FePt3Ni2 (P2/m)

The starting structure is that of NiPt (P4/mmm), with 1/3 of the Ni replaced by Fe in one ordered arrangement.

PBEsol: plane-wave DFT (VASP), gave the structure
PET-OMat-S: machine-learned potential, relaxed for itself

Computing times, on virtual CPUs of a shared server
Method | k-points | Work | Runs | Total CPU time
PBEsol (VASP) | 4×11×4 | 6 cells of 12 atoms, relaxed | 30 | 12 h
PET-OMat-S | n/a | 6 cells of 12 atoms, relaxed, some with phonons and elastic constants | 107 | 0.7 min
This crystal was computed as one of a series. A total includes any relaxation, mostly from another method's geometry, and further runs for band edges, spin states, other properties or references, whose cells and meshes can differ.

The density of states is a broadened average over interpolated bands, and can be 20% or more from the value at the Fermi level itself. The spins were started parallel, and another order may lie lower. The k-mesh alone can make changes of about 3% in the density of states, so its trend here is hardly resolved.

Property | PBEsol | PET-OMat-S
Formation energy (eV/atom) | −0.142 | −0.161
Spin moment per atom (μB) | 0.86 | n/a
Volume per atom (Å³) | 13.03 | 13.23
Bulk modulus (GPa) | n/a | 163
Density of states within 0.4 eV of E_F (states/eV per atom) | 1.22 | n/a

It has no band gap in PBEsol, and the states at the Fermi level are mainly Ni d and Pt d. The force field EAM disagrees on the bulk modulus, giving 212 GPa.

At 0 K, PET-OMat-S finds no imaginary vibration in a supercell of 48 atoms.

The crystal is monoclinic (P2/m). Its primitive cell in POSCAR format:
FePt3Ni2
1.0
7.7318 0 0
0 2.678 0
-2.7927 0 7.5512
Fe Ni Pt
2 4 6
Direct
0.5008 0.5 0.3277
0.4992 0.5 0.6723
0.9962 0.5 0.8343
0.0038 0.5 0.1657
0 0.5 0.5
0.5 0.5 0
0.7462 0 0.5821
0.7498 0 0.9176
0.2502 0 0.0824
0.7539 0 0.2506
0.2538 0 0.4179
0.2461 0 0.7494